Relaxed structures: LuSi2NbO8

In LuSi2NbO8, one Si atom in 8 (site 1 of 2) was replaced by Ge or In. All runs used one cell of 48 atoms, in which the atoms and the lattice relaxed.

LuSi2NbO8 (I-4m2), relaxed in PBE (VASP):
{"group": "I-4m2", "cell": {"a": 6.658, "c": 5.972}, "sites": [["Lu", "2c", 0, 0.5, 0.25], ["Nb", "2a", 0, 0, 0], ["O", "8i", 0, 0.1767, 0.3099], ["O", "8i", 0, 0.307, 0.9228], ["Si", "2b", 0, 0, 0.5], ["Si", "2d", 0, 0.5, 0.75]]}

Ge substituting for Si (site 1 of 2) in LuSi2NbO8 (I-4m2), 1 in 8, relaxed in PBE (VASP):
{"group": "I-42m", "cell": {"a": 9.432, "c": 12.017}, "sites": [["Ge", "2b", 0, 0, 0.5], ["Lu", "4c", 0, 0.5, 0], ["Lu", "4e", 0, 0, 0.2461], ["Nb", "8i", 0.249, 0.249, 0.1273], ["O", "8i", 0.0964, 0.0964, 0.0858], ["O", "8i", 0.1003, 0.1003, 0.5952], ["O", "8i", 0.1608, 0.1608, 0.2812], ["O", "8i", 0.1626, 0.1626, 0.7832], ["O", "16j", 0.095, 0.4021, 0.1641], ["O", "16j", 0.1599, 0.3365, 0.4713], ["Si", "2a", 0, 0, 0], ["Si", "4d", 0, 0.5, 0.25], ["Si", "8i", 0.2488, 0.2488, 0.3768]]}

In substituting for Si (site 1 of 2) in LuSi2NbO8 (I-4m2), 1 in 8, relaxed in PBE (VASP):
{"group": "I-42m", "cell": {"a": 9.452, "c": 12.248}, "sites": [["In", "2b", 0, 0, 0.5], ["Lu", "4c", 0, 0.5, 0], ["Lu", "4e", 0, 0, 0.2406], ["Nb", "8i", 0.2496, 0.2496, 0.1341], ["O", "8i", 0.0964, 0.0964, 0.0846], ["O", "8i", 0.1107, 0.1107, 0.6099], ["O", "8i", 0.1588, 0.1588, 0.2861], ["O", "8i", 0.1635, 0.1635, 0.7934], ["O", "16j", 0.0919, 0.3992, 0.166], ["O", "16j", 0.1554, 0.3334, 0.4734], ["Si", "2a", 0, 0, 0], ["Si", "4d", 0, 0.5, 0.25], ["Si", "8i", 0.2461, 0.2461, 0.3818]]}
